Cd6Se5Te (P-3m1)

This crystal was built from Pb6Se5Te (P-3m1; itself made from PbSe by substitution) by replacing Pb by Cd.

Structure relaxed by r2SCAN in the program VASP. Also run on that structure: the hybrid HSE06 (VASP). Relaxed separately: PBEsol (VASP) and the machine-learned potential PET-OMAD-S.

Computing times, on virtual CPUs of a shared Intel Xeon server
Method | k-points | One run
r2SCAN (VASP) | 9×9×2 | 6.2 min on 2 CPUs
PBEsol (VASP) | 9×9×2 | 4.1 min on 1 CPU
rMS-RPBEl (VASP) | 9×9×2 | 2.9 min on 4 CPUs
HSE06 (VASP) | 8×8×2 | 28 min on 16 CPUs
HSE03 (VASP) | 5×5×1 | 8.1 min on 16 CPUs
PET-OMAD-S | n/a | under 1 s on 1 CPU
One run is the wall time to compute the 12-atom cell from scratch, at fixed geometry with those k-points, plus any analysis of its bands, orbitals and charges, which differs between methods. HSE06 (VASP) takes its exact exchange from every second k-point along each axis.

A machine-learned potential finds that this structure, once disturbed, distorts and gains at least 25 meV per atom. HSE06 tends to make a metal's bands too wide and its moments too large, so a GGA is often nearer to measurement. The density of states is a broadened average over interpolated bands, and can be 20% or more from the value at the Fermi level itself.

The crystal is trigonal (P-3m1). Its primitive cell in extended XYZ format, in Å:
12
Lattice="4.06 0 0 -2.03 3.5161 0 0 0 20.0571" pbc="T T T"
Se 0 0 0
Se 2.03 1.172 16.79
Se 0 2.344 13.521
Se 2.03 1.172 6.536
Se 0 2.344 3.268
Te 0 0 10.029
Cd 2.03 1.172 1.625
Cd 0 2.344 18.432
Cd 0 0 15.182
Cd 2.03 1.172 11.923
Cd 0 2.344 8.134
Cd 0 0 4.875

Formation energy (eV/atom): r2SCAN gives −0.595, PBEsol gives −0.429, PET-OMAD-S gives −0.429
Volume per atom (Å³): r2SCAN gives 23.86, PBEsol gives 23.14, PET-OMAD-S gives 23.07
Bulk modulus (GPa): PET-OMAD-S gives 63
Density of states within 0.4 eV of E_F (states/eV per atom): r2SCAN gives 0.14, HSE06 gives 0.09, PBEsol gives 0.24

It has no band gap in r2SCAN, and the states at the Fermi level are mainly Te p and Cd s. It has none in HSE06 either.

At 0 K, PET-OMAD-S finds no imaginary vibration in a supercell of 48 atoms.